Relaxed structures: Ni2MnIn

Films of Ni2MnIn with (110) faces were cut to different thicknesses. Each has the bulk's composition, and bare surfaces. The in-plane lattice was held at the bulk's, and all atoms relaxed.

The (110) surface of Ni2MnIn (Fm-3m), 4.3 Å film, spin-polarized, relaxed in PBE (GPAW):
8
Lattice="4.2784 0 0 0 6.0506 0 0 0 15.1435" pbc="T T F"
In 2.139 3.025 6.162
Mn 2.139 0 6.558
Ni 0 1.436 6.72
Ni 0 4.614 6.72
Ni 2.139 1.589 8.424
Ni 2.139 4.461 8.424
Mn 0 3.025 8.585
In 0 0 8.982
